Computed properties of SnHf2TiO8 (P3m1)

SnHf2TiO8 was modelled from GeSi3O8 (P3m1; itself made from SiO2 by substitution) by replacing Ge by Sn, then replacing Si by Hf, then replacing 33.3% of the Hf by Ti in an ordered pattern.

We optimised the atoms and lattice with plane-wave PBEsol in VASP, keeping the symmetry. We then ran the hybrid HSE06 (VASP) on the result. For comparison we relaxed it with the machine-learned potential MACE-MPA-0+D3(BJ).

Computing times, on virtual CPUs of a shared server
Method | k-points | One run
PBEsol (VASP) | 5×5×3 | 3.1 min on 2 CPUs
MS2 (VASP) | 5×5×3 | 20 min on 2 CPUs
HSE06 (VASP) | 3×3×2 | 6.1 min on 12 CPUs
MACE-MPA-0+D3(BJ) | n/a | under 1 s on 1 CPU
One run is the wall time to compute the 12-atom cell from scratch, at fixed geometry with those k-points, plus any analysis of its bands, orbitals and charges, which differs between methods.

The crystal is trigonal (P3m1). Its primitive cell in POSCAR format:
SnHf2TiO8
1.0
3.0991 0 5.3677
-6.1981 0 0
0 -10.1244 0
O Ti Hf Sn
8 1 2 1
Direct
0.3338 0.1669 0.0031
0.8278 0.6555 0.4954
0.8278 0.1722 0.4954
0.8331 0.1669 0.0031
0 0 0.744
0.6667 0.3333 0.262
0.3445 0.1722 0.4954
0.8331 0.6662 0.0031
0.6667 0.3333 0.4398
0.6667 0.3333 0.07
0 0 0.5545
0 0 0.9345

Band gap (eV): PBEsol gives 3.80, HSE06 gives 5.41
Formation energy (eV/atom): PBEsol gives −2.747, MACE-MPA-0+D3(BJ) gives −2.812
Volume per atom (Å³): PBEsol gives 28.07, MACE-MPA-0+D3(BJ) gives 28.68
Harmonic-mean electron mass (m_e): PBEsol gives 1.248
Harmonic-mean hole mass (m_e): PBEsol gives 1.57

In PBEsol the gap is direct; the valence edge is mainly O p; the conduction edge is mainly Sn s, O p and O s.

At 0 K, MACE-MPA-0+D3(BJ) finds it unstable, with imaginary vibration at the zone centre (down to 96i cm⁻¹).